Relaxed structures: LaAlO3

In LaAlO3, a fraction x of the La atoms was replaced by Y. Every composition used one cell of 20 atoms with 4 of these sites, and the atoms and the lattice relaxed.

La3YAl4O12 (Im-3m), unstable to distortion according to a learned potential, relaxed in PBE (VASP):
{"group": "Im-3m", "cell": {"a": 7.574}, "sites": [["Al", "8c", 0.25, 0.25, 0.25], ["La", "6b", 0, 0, 0.5], ["O", "24h", 0, 0.2478, 0.2478], ["Y", "2a", 0, 0, 0]]}

LaY3Al4O12 (Im-3m), unstable to distortion according to a learned potential, relaxed in PBE (VASP):
{"group": "Im-3m", "cell": {"a": 7.476}, "sites": [["Al", "8c", 0.25, 0.25, 0.25], ["La", "2a", 0, 0, 0], ["O", "24h", 0, 0.2524, 0.2524], ["Y", "6b", 0, 0, 0.5]]}
